Crystal record: Sc6Sb2PS3 (C2/m)

This crystal was modelled from Sc2AsS (R-3m) by replacing 33.3% of the As by P in an ordered pattern, then replacing As by Sb.

How was it computed?
r2SCAN: meta-GGA DFT (our DFT code), gave the structure
PBEsol: plane-wave DFT (our DFT code), relaxed for itself
PET-OMAD-S: machine-learned potential, relaxed for itself

Computing times, on virtual CPUs of a shared AMD EPYC server
Method | k-points | One run
r2SCAN (our DFT code) | 5×6×6 | 98 s on 1 CPU
PBEsol (our DFT code) | 5×6×6 | 53 s on 1 CPU
OFR2 (VASP) | 5×6×6 | not given
r2SCAN+SOC (our DFT code) | 5×6×6 | 2.1 min on 2 CPUs
PET-OMAD-S | n/a | under 1 s on 1 CPU
One run is the wall time to compute the 12-atom cell from scratch, at fixed geometry with those k-points, plus any analysis of its bands, orbitals and charges, which differs between methods.

The formation energy's elemental references include orthorhombic P and the S8 molecule. The density of states is a broadened average over interpolated bands, and can be 20% or more from the value at the Fermi level itself.

Where are the atoms?
The crystal is monoclinic (C2/m). Its primitive cell in extended XYZ format, in Å:
12
Lattice="-1.9403 -1.1202 -6.2965 -5.808 3.3443 -0.001 5.8158 3.3577 0.0021" pbc="T T T"
S -1.956 1.147 -3.148
S 0.023 4.435 -3.147
S 1.938 1.119 -3.147
Sc 4.023 2.323 -1.637
Sc 0.002 2.073 -1.66
Sc -4.012 2.309 -1.661
Sc -1.934 3.509 -4.636
Sc -0.147 -0.085 -4.657
Sc 2.079 3.273 -4.635
P 0 0 0
Sb 1.94 3.355 0.001
Sb -1.933 3.347 0

What is known of its stability?
At 0 K, r2SCAN finds no imaginary vibration at the zone centre.

What does the calculation predict?
Property | r2SCAN | PBEsol | PET-OMAD-S
Formation energy (eV/atom) | −1.691 | −1.556 | −1.578
Volume per atom (Å³) | 20.44 | 19.62 | 19.66
Bulk modulus (GPa) | n/a | 89 | 85
Density of states within 0.4 eV of E_F (states/eV per atom) | 0.41 | 0.42 | n/a
Shear modulus (GPa) | n/a | 54 | 49

It has no band gap in r2SCAN, and the states at the Fermi level are mainly Sc d.